Ru2GeSi (P4/mmm)

The starting structure is that of CoSi (Pm-3m), with Co replaced by Ru and half of the Si replaced by Ge in one ordered arrangement.

Structure relaxed by PBE in the program VASP. Relaxed separately: the machine-learned potential SevenNet-0.

Computing times, on virtual CPUs of a shared server
Method | k-points | One run
PBE (VASP) | 12×12×6 | 48 s on 1 CPU
LAK (VASP) | 12×12×6 | 2.6 min on 1 CPU
SevenNet-0 | n/a | under 1 s on 1 CPU
One run is the wall time to compute the 4-atom cell from scratch, at fixed geometry with those k-points, plus any analysis of its bands, orbitals and charges, which differs between methods.

PBE: This metal's shear constants change too much with the k-mesh or smearing to give. The plasma energy is the unscreened one, from the bands' slopes on the Fermi surface, which was sampled on a fine grid of its own, and not on the k-mesh. It is not the plasmon's energy, which is shifted by transitions between bands. Among metals that have been measured, Drude fits to optical data mostly come within 10% of such values for simple and noble metals. They are up to about 40% lower for transition metals and their compounds, and lower still for strongly correlated ones. The mean over directions is a root mean square. The product ρλ of resistivity and mean free path follows from the Fermi surface alone, which was sampled on a fine grid of its own, and not on the k-mesh. It assumes one mean free path λ for all electrons, and gives neither ρ nor λ by itself. The smaller it is, the less resistivity a thin film's or wire's surfaces add. As a guide to real films it is rough: among metals that have been measured, fits to resistivity against thickness match it for some, and are larger for most, at times tenfold. The mean over directions is a harmonic one.

The crystal is tetragonal, P4/mmm (No. 123), with a = 2.982 Å, c = 5.998 Å. Its sites are Si 1c (1/2, 1/2, 0); Ge 1d (1/2, 1/2, 1/2); Ru 2g (0, 0, 0.240).

Method | Formation energy (eV/atom) | Volume per atom (Å³) | Drude plasma energy (mean over directions), in eV | Resistivity times mean free path, ρλ (mean over directions), in 10⁻¹⁶ Ω m²
PBE | −0.419 | 13.34 | 5.80 | 15.1
SevenNet-0 | −0.409 | 13.53 | n/a | n/a

It has no band gap in PBE, and the states at the Fermi level are mainly Ru d.

At 0 K, PBE finds no imaginary vibration at the zone centre, though SevenNet-0 finds it unstable against strain.